Relaxed structures: PdCu4Zn5

Films of PdCu4Zn5 with (110) faces were cut to different thicknesses. Each has the bulk's composition, and bare surfaces. The in-plane lattice was held at the bulk's, and all atoms relaxed.

PdCu4Zn5 (P4/mmm), relaxed in PBEsol:
{"group": "P4/mmm", "cell": {"a": 2.948, "c": 14.488}, "sites": [["Cu", "2g", 0, 0, 0.2069], ["Cu", "2g", 0, 0, 0.402], ["Pd", "1a", 0, 0, 0], ["Zn", "1d", 0.5, 0.5, 0.5], ["Zn", "2h", 0.5, 0.5, 0.1086], ["Zn", "2h", 0.5, 0.5, 0.3043]]}

The (110) surface of PdCu4Zn5 (P4/mmm), 4.2 Å film, relaxed in r2SCAN (doubtful: the cells may differ in a second way, such as a distortion that only some of them made, so their differences needn't come from the stated change):
20
Lattice="14.5585 0 0 0 4.1848 0 0 0 15.0848" pbc="T T F"
Zn 7.279 0 6.3
Zn 1.539 0 6.356
Zn 4.473 0 6.37
Zn 10.086 0 6.37
Zn 13.019 0 6.356
Pd 0 2.092 6.582
Cu 5.907 2.092 6.606
Cu 8.652 2.092 6.606
Cu 2.996 2.092 6.672
Cu 11.563 2.092 6.672
Cu 2.996 0 8.413
Cu 11.563 0 8.413
Pd 0 0 8.502
Cu 5.907 0 8.479
Cu 8.652 0 8.479
Zn 1.539 2.092 8.729
Zn 4.473 2.092 8.715
Zn 10.086 2.092 8.715
Zn 13.019 2.092 8.729
Zn 7.279 2.092 8.785

The (110) surface of PdCu4Zn5 (P4/mmm), 4.2 Å film, relaxed in PBEsol (doubtful: the cells may differ in a second way, such as a distortion that only some of them made, so their differences needn't come from the stated change):
20
Lattice="14.4885 0 0 0 4.1696 0 0 0 15.0848" pbc="T T F"
Zn 1.523 0 6.341
Zn 7.244 0 6.306
Zn 12.965 0 6.341
Zn 4.432 0 6.367
Zn 10.057 0 6.367
Pd 0 2.085 6.596
Cu 5.866 2.085 6.621
Cu 8.623 2.085 6.621
Cu 2.96 2.085 6.676
Cu 11.528 2.085 6.676
Cu 2.96 0 8.409
Cu 11.528 0 8.409
Pd 0 0 8.489
Cu 5.866 0 8.464
Cu 8.623 0 8.464
Zn 1.523 2.085 8.744
Zn 4.432 2.085 8.718
Zn 10.057 2.085 8.718
Zn 12.965 2.085 8.744
Zn 7.244 2.085 8.778

The (110) surface of PdCu4Zn5 (P4/mmm), 6.3 Å film, relaxed in r2SCAN (doubtful: the cells may differ in a second way, such as a distortion that only some of them made, so their differences needn't come from the stated change):
30
Lattice="14.5585 0 0 0 4.1848 0 0 0 17.1696" pbc="T T F"
Zn 1.565 0 6.427
Zn 4.432 0 6.408
Zn 7.279 0 6.416
Zn 10.127 0 6.408
Zn 12.994 0 6.427
Cu 5.842 2.092 6.547
Cu 8.716 2.092 6.547
Pd 0 2.092 6.57
Cu 3.017 2.092 6.572
Cu 11.542 2.092 6.572
Pd 0 0 8.585
Cu 3.04 0 8.585
Cu 5.86 0 8.585
Cu 8.699 0 8.585
Cu 11.519 0 8.585
Zn 1.57 2.092 8.585
Zn 4.442 2.092 8.585
Zn 7.279 2.092 8.585
Zn 10.117 2.092 8.585
Zn 12.988 2.092 8.585
Pd 0 2.092 10.6
Cu 3.017 2.092 10.598
Cu 5.842 2.092 10.622
Cu 8.716 2.092 10.622
Cu 11.542 2.092 10.598
Zn 1.565 0 10.742
Zn 12.994 0 10.742
Zn 4.432 0 10.762
Zn 7.279 0 10.754
Zn 10.127 0 10.762

The (110) surface of PdCu4Zn5 (P4/mmm), 6.3 Å film, relaxed in PBEsol (doubtful: the cells may differ in a second way, such as a distortion that only some of them made, so their differences needn't come from the stated change):
30
Lattice="14.4885 0 0 0 4.1696 0 0 0 17.1696" pbc="T T F"
Zn 1.551 0 6.426
Zn 4.403 0 6.409
Zn 7.244 0 6.43
Zn 10.085 0 6.409
Zn 12.937 0 6.426
Pd 0 2.085 6.585
Cu 2.994 2.085 6.569
Cu 5.81 2.085 6.558
Cu 8.679 2.085 6.558
Cu 11.494 2.085 6.569
Pd 0 0 8.585
Cu 3.015 0 8.585
Cu 5.823 0 8.585
Cu 8.666 0 8.585
Cu 11.473 0 8.585
Zn 1.567 2.085 8.585
Zn 4.409 2.085 8.585
Zn 7.244 2.085 8.585
Zn 10.08 2.085 8.585
Zn 12.922 2.085 8.585
Pd 0 2.085 10.585
Cu 2.994 2.085 10.601
Cu 5.81 2.085 10.611
Cu 8.679 2.085 10.611
Cu 11.494 2.085 10.601
Zn 1.551 0 10.744
Zn 7.244 0 10.74
Zn 12.937 0 10.744
Zn 4.403 0 10.761
Zn 10.085 0 10.761

The (110) surface of PdCu4Zn5 (P4/mmm), 8.3 Å film, relaxed in r2SCAN (doubtful: the cells may differ in a second way, such as a distortion that only some of them made, so their differences needn't come from the stated change):
40
Lattice="14.5585 0 0 0 4.1848 0 0 0 19.2544" pbc="T T F"
Zn 4.457 0 6.247
Zn 7.279 0 6.167
Zn 10.102 0 6.247
Zn 1.558 0 6.381
Zn 13.001 0 6.381
Pd 0 2.092 6.618
Cu 3.074 2.092 6.642
Cu 5.898 2.092 6.601
Cu 8.66 2.092 6.601
Cu 11.484 2.092 6.642
Cu 5.906 0 8.334
Cu 8.652 0 8.334
Cu 3.085 0 8.419
Cu 11.474 0 8.419
Pd 0 0 8.571
Zn 1.617 2.092 8.667
Zn 4.503 2.092 8.739
Zn 7.279 2.092 8.744
Zn 10.055 2.092 8.739
Zn 12.941 2.092 8.667
Zn 4.503 0 10.516
Zn 7.279 0 10.511
Zn 10.055 0 10.516
Zn 1.617 0 10.588
Zn 12.941 0 10.588
Pd 0 2.092 10.684
Cu 3.085 2.092 10.836
Cu 11.474 2.092 10.836
Cu 5.906 2.092 10.921
Cu 8.652 2.092 10.921
Pd 0 0 12.636
Cu 3.074 0 12.613
Cu 11.484 0 12.613
Cu 5.898 0 12.653
Cu 8.66 0 12.653
Zn 1.558 2.092 12.874
Zn 13.001 2.092 12.874
Zn 4.457 2.092 13.007
Zn 10.102 2.092 13.007
Zn 7.279 2.092 13.088

The (110) surface of PdCu4Zn5 (P4/mmm), 8.3 Å film, relaxed in PBEsol (doubtful: the cells may differ in a second way, such as a distortion that only some of them made, so their differences needn't come from the stated change):
40
Lattice="14.4885 0 0 0 4.1696 0 0 0 19.2544" pbc="T T F"
Zn 4.436 0 6.236
Zn 7.244 0 6.16
Zn 10.052 0 6.236
Zn 1.54 0 6.383
Zn 12.948 0 6.383
Cu 5.87 2.085 6.616
Cu 8.619 2.085 6.616
Pd 0 2.085 6.656
Cu 3.056 2.085 6.654
Cu 11.432 2.085 6.654
Cu 5.879 0 8.32
Cu 8.61 0 8.32
Cu 3.078 0 8.397
Cu 11.411 0 8.397
Pd 0 0 8.578
Zn 1.622 2.085 8.684
Zn 12.866 2.085 8.684
Zn 4.482 2.085 8.753
Zn 7.244 2.085 8.757
Zn 10.006 2.085 8.753
Zn 4.482 0 10.501
Zn 7.244 0 10.497
Zn 10.006 0 10.501
Zn 1.622 0 10.57
Zn 12.866 0 10.57
Pd 0 2.085 10.676
Cu 3.078 2.085 10.858
Cu 5.879 2.085 10.934
Cu 8.61 2.085 10.934
Cu 11.411 2.085 10.858
Pd 0 0 12.598
Cu 3.056 0 12.6
Cu 5.87 0 12.639
Cu 8.619 0 12.639
Cu 11.432 0 12.6
Zn 1.54 2.085 12.871
Zn 12.948 2.085 12.871
Zn 4.436 2.085 13.018
Zn 10.052 2.085 13.018
Zn 7.244 2.085 13.094
